Crystal record: B4Al4P6SbAs (Imm2)

This crystal was modelled from Ga2Al2P3As (Amm2; itself made from GaP by substitution) by replacing Ga by B, then replacing 50% of the As by Sb in an ordered pattern.

We optimised the atoms and lattice with plane-wave r2SCAN in VASP, keeping the symmetry. We then ran the hybrid HSE06 (VASP) on the result. For comparison we relaxed it with PBEsol (VASP).

Computing times, on virtual CPUs of a shared server
Method | k-points | One run
r2SCAN (VASP) | 5×5×5 | not given
r2SCAN (GPAW) | 5×5×5 | 11 min on 8 CPUs
PBEsol (VASP) | 5×5×5 | not given
SCAN (VASP) | 5×5×5 | not given
HSE06 (VASP) | 3×3×3 | not given
One run is the wall time to compute the 16-atom cell from scratch, at fixed geometry with those k-points, plus any analysis of its bands, orbitals and charges, which differs between methods.

The formation energy's elemental references include orthorhombic P.

Property | r2SCAN | HSE06 | PBEsol
Band gap (eV) | 0.23 | 0.67 | 0.00
Formation energy (eV/atom) | −0.187 | n/a | −0.094
Volume per atom (Å³) | 17.00 | n/a | 16.83

The r2SCAN gap is so narrow that the bands may be crossed or inverted.

At 0 K, the machine-learned potential PET-OMAD-S+D3(BJ) finds no imaginary vibration in a supercell of 32 atoms. Its r2SCAN energy of mixing from B2Al2P3As and B2Al2P3Sb in the Amm2 structure is +4 meV/atom.

data_B4Al4P6SbAs
_symmetry_space_group_name_H-M 'Imm2'
_symmetry_Int_Tables_number 44
_cell_length_a 7.11
_cell_length_b 7.185
_cell_length_c 10.651
_cell_angle_alpha 90
_cell_angle_beta 90
_cell_angle_gamma 90
loop_
_atom_site_label
_atom_site_fract_x
_atom_site_fract_y
_atom_site_fract_z
Al1 0.2438 0 0.2486
Al2 0.2711 0 0.7408
P1 0.247 0.2494 0.106
P2 0 0 0.3967
P3 0 0.5 0.3982
B1 0 0.2584 0.0078
B2 0 0.2487 0.501
Sb1 0 0 0.8891
As1 0.5 0 0.3957